NaVSi2O6 (C2/c)

The starting structure is Crystallography Open Database 9003411.

VASP relaxed the atoms and the lattice in PBE+U, with PBE PAW potentials (O, Na_pv, Si, V_pv), a 520 eV cutoff, Gaussian smearing of 0.05 eV, U = 3.25 eV on V d and 4×4×5 k-points along the computed cell's own vectors. r2SCAN was run once at that geometry, with no U, from the same starting spins. The spins are collinear and spin–orbit coupling is left out, so no moment has an orbital part. An atom's moment is the part within a sphere round it, so the atoms' moments needn't add up to the cell's. In a test, such moments on V to Ni lay typically 0.2 to 0.4 μB from measured ordered moments. In a test, a search of spin orders like the one below ended with antiparallel spins for three in four known antiferromagnets, and with parallel ones for seven in eight ferromagnets.

Computing times, on virtual CPUs of a shared Intel Xeon server
Method | k-points | Work | Runs | Total CPU time
PBE+U (VASP) | 4×4×5 | 1 cell of 20 atoms, relaxed | 6 | 3.9 h
r2SCAN (VASP) | 4×4×5 | 1 cell of 20 atoms, fixed geometry | 1 | 64 min
A total includes any relaxation, mostly from another method's geometry, and further runs for band edges, spin states, other properties or references, whose cells and meshes can differ.

The PBE+U formation energy is against the pure elements, each relaxed by the same method but with no U on V. It includes the fitted corrections of Wang et al. (2021) that the Materials Project uses: −0.687 eV for each O and −1.700 eV for each V. In a test on known compounds, such values lay typically 0.05 eV per atom from measured enthalpies, and over 0.18 in one case of ten. It doesn't show whether the crystal is stable against other compounds.

The crystal is monoclinic (C2/c). Its 20-atom cell in POSCAR format:
NaVSi2O6
1.0
4.9018 -4.4354 0.0984
4.9018 4.4354 0.0984
-1.6672 0 5.1156
O Na Si V
12 2 4 2
Direct
0.037 0.1962 0.648
0.8038 0.963 0.852
0.963 0.8038 0.352
0.1962 0.037 0.148
0.1081 0.6175 0.8069
0.3825 0.8919 0.6931
0.8919 0.3825 0.1931
0.6175 0.1081 0.3069
0.3438 0.3591 0.517
0.6409 0.6562 0.983
0.6562 0.6409 0.483
0.3591 0.3438 0.017
0.7003 0.2997 0.75
0.2997 0.7003 0.25
0.2018 0.3818 0.7418
0.6182 0.7982 0.7582
0.7982 0.6182 0.2582
0.3818 0.2018 0.2418
0.0947 0.9053 0.75
0.9053 0.0947 0.25

Spin moments in μB, in the same order of atoms:
PBE+U: −0.01 −0.01 0.01 0.01 0.00 0.00 0.00 0.00 0.00 0.00 0.00 0.00 0.00 0.00 0.00 0.00 0.00 0.00 1.89 −1.89
r2SCAN: −0.02 −0.02 0.02 0.02 0.00 0.00 0.00 0.00 0.00 0.00 0.00 0.00 0.00 0.00 0.00 0.00 0.00 0.00 1.84 −1.84

Net spin moment of the 20-atom cell: PBE+U gives 0.00 μB, r2SCAN gives 0.00 μB
Formation energy: PBE+U gives −2.951 eV/atom
Volume: PBE+U gives 11.19 Å³ per atom

In PBE+U the state given has antiparallel spins that cancel, and a gap at the computed k-points. Its spins started with sizes of 3 μB on V. The crystal was first relaxed from a start with parallel spins, and one other pattern of signs was then tried at that geometry. That lay 4 meV per atom of V below the first state, so it was relaxed in its turn and is the one given. The first had parallel spins, with a net moment of 4.00 μB for this cell. So small a difference leaves the true order open. The relaxation kept the symmetry of the atoms and their starting spins. Any distortions of under 0.02 Å were then averaged out.